Relaxed structures: Li3Sb

Biaxial strain was applied to Li3Sb in the (0001) plane. Positive strain is tensile. The atoms and the rest of the lattice relaxed, so that the only stress is the imposed one.

Li3Sb (P63/mmc), relaxed in optB88-vdW (SIESTA):
{"group": "P6_3/mmc", "cell": {"a": 4.699, "c": 8.354}, "sites": [["Li", "2b", 0, 0, 0.25], ["Li", "4f", "1/3", "2/3", 0.5868], ["Sb", "2c", "1/3", "2/3", 0.25]]}

Li3Sb (P63/mmc), +1.2% biaxial strain in the (0001) plane, relaxed in PBEsol (VASP):
{"group": "P6_3/mmc", "cell": {"a": 4.699, "c": 8.254}, "sites": [["Li", "2b", 0, 0, 0.25], ["Li", "4f", "1/3", "2/3", 0.5873], ["Sb", "2c", "1/3", "2/3", 0.25]]}

Li3Sb (P63/mmc), +1.2% biaxial strain in the (0001) plane, relaxed in LDA (Quantum ESPRESSO):
{"group": "P6_3/mmc", "cell": {"a": 4.621, "c": 8.115}, "sites": [["Li", "2b", 0, 0, 0.25], ["Li", "4f", "1/3", "2/3", 0.5879], ["Sb", "2c", "1/3", "2/3", 0.25]]}

Li3Sb (P63/mmc), +1.2% biaxial strain in the (0001) plane, relaxed in rSCAN (GPAW):
{"group": "P6_3/mmc", "cell": {"a": 4.745, "c": 8.349}, "sites": [["Li", "2b", 0, 0, 0.25], ["Li", "4f", "1/3", "2/3", 0.587], ["Sb", "2c", "1/3", "2/3", 0.25]]}

Li3Sb (P63/mmc), +1.2% biaxial strain in the (0001) plane, relaxed in optB88-vdW (SIESTA):
{"group": "P6_3/mmc", "cell": {"a": 4.756, "c": 8.351}, "sites": [["Li", "2b", 0, 0, 0.25], ["Li", "4f", "1/3", "2/3", 0.5866], ["Sb", "2c", "1/3", "2/3", 0.25]]}

Li3Sb (P63/mmc), +2.4% biaxial strain in the (0001) plane, relaxed in PBEsol (VASP):
{"group": "P6_3/mmc", "cell": {"a": 4.754, "c": 8.252}, "sites": [["Li", "2b", 0, 0, 0.25], ["Li", "4f", "1/3", "2/3", 0.5869], ["Sb", "2c", "1/3", "2/3", 0.25]]}

Li3Sb (P63/mmc), +2.4% biaxial strain in the (0001) plane, relaxed in LDA (Quantum ESPRESSO):
{"group": "P6_3/mmc", "cell": {"a": 4.675, "c": 8.113}, "sites": [["Li", "2b", 0, 0, 0.25], ["Li", "4f", "1/3", "2/3", 0.5875], ["Sb", "2c", "1/3", "2/3", 0.25]]}

Li3Sb (P63/mmc), +2.4% biaxial strain in the (0001) plane, relaxed in rSCAN (GPAW):
{"group": "P6_3/mmc", "cell": {"a": 4.802, "c": 8.347}, "sites": [["Li", "2b", 0, 0, 0.25], ["Li", "4f", "1/3", "2/3", 0.5864], ["Sb", "2c", "1/3", "2/3", 0.25]]}

Li3Sb (P63/mmc), +2.4% biaxial strain in the (0001) plane, relaxed in optB88-vdW (SIESTA):
{"group": "P6_3/mmc", "cell": {"a": 4.812, "c": 8.354}, "sites": [["Li", "2b", 0, 0, 0.25], ["Li", "4f", "1/3", "2/3", 0.5861], ["Sb", "2c", "1/3", "2/3", 0.25]]}

Li3Sb (P63/mmc), +3.6% biaxial strain in the (0001) plane, relaxed in PBEsol (VASP):
{"group": "P6_3/mmc", "cell": {"a": 4.81, "c": 8.25}, "sites": [["Li", "2b", 0, 0, 0.25], ["Li", "4f", "1/3", "2/3", 0.5865], ["Sb", "2c", "1/3", "2/3", 0.25]]}

Li3Sb (P63/mmc), +3.6% biaxial strain in the (0001) plane, relaxed in LDA (Quantum ESPRESSO):
{"group": "P6_3/mmc", "cell": {"a": 4.73, "c": 8.109}, "sites": [["Li", "2b", 0, 0, 0.25], ["Li", "4f", "1/3", "2/3", 0.5871], ["Sb", "2c", "1/3", "2/3", 0.25]]}

Li3Sb (P63/mmc), +3.6% biaxial strain in the (0001) plane, relaxed in rSCAN (GPAW):
{"group": "P6_3/mmc", "cell": {"a": 4.858, "c": 8.346}, "sites": [["Li", "2b", 0, 0, 0.25], ["Li", "4f", "1/3", "2/3", 0.5858], ["Sb", "2c", "1/3", "2/3", 0.25]]}

Li3Sb (P63/mmc), +3.6% biaxial strain in the (0001) plane, relaxed in optB88-vdW (SIESTA):
{"group": "P6_3/mmc", "cell": {"a": 4.869, "c": 8.351}, "sites": [["Li", "2b", 0, 0, 0.25], ["Li", "4f", "1/3", "2/3", 0.5858], ["Sb", "2c", "1/3", "2/3", 0.25]]}

Li3Sb (P63/mmc), +3.6% biaxial strain in the (0001) plane, other dimensions held, relaxed in PBEsol (VASP):
{"group": "P6_3/mmc", "cell": {"a": 4.81, "c": 8.258}, "sites": [["Li", "2b", 0, 0, 0.25], ["Li", "4f", "1/3", "2/3", 0.5865], ["Sb", "2c", "1/3", "2/3", 0.25]]}

Li3Sb (P63/mmc), +3.6% biaxial strain in the (0001) plane, other dimensions held, relaxed in LDA (Quantum ESPRESSO):
{"group": "P6_3/mmc", "cell": {"a": 4.73, "c": 8.119}, "sites": [["Li", "2b", 0, 0, 0.25], ["Li", "4f", "1/3", "2/3", 0.5871], ["Sb", "2c", "1/3", "2/3", 0.25]]}

Li3Sb (P63/mmc), +3.6% biaxial strain in the (0001) plane, other dimensions held, relaxed in rSCAN (GPAW):
{"group": "P6_3/mmc", "cell": {"a": 4.858, "c": 8.352}, "sites": [["Li", "2b", 0, 0, 0.25], ["Li", "4f", "1/3", "2/3", 0.5858], ["Sb", "2c", "1/3", "2/3", 0.25]]}

Li3Sb (P63/mmc), +3.6% biaxial strain in the (0001) plane, other dimensions held, relaxed in optB88-vdW (SIESTA):
{"group": "P6_3/mmc", "cell": {"a": 4.869, "c": 8.354}, "sites": [["Li", "2b", 0, 0, 0.25], ["Li", "4f", "1/3", "2/3", 0.5858], ["Sb", "2c", "1/3", "2/3", 0.25]]}
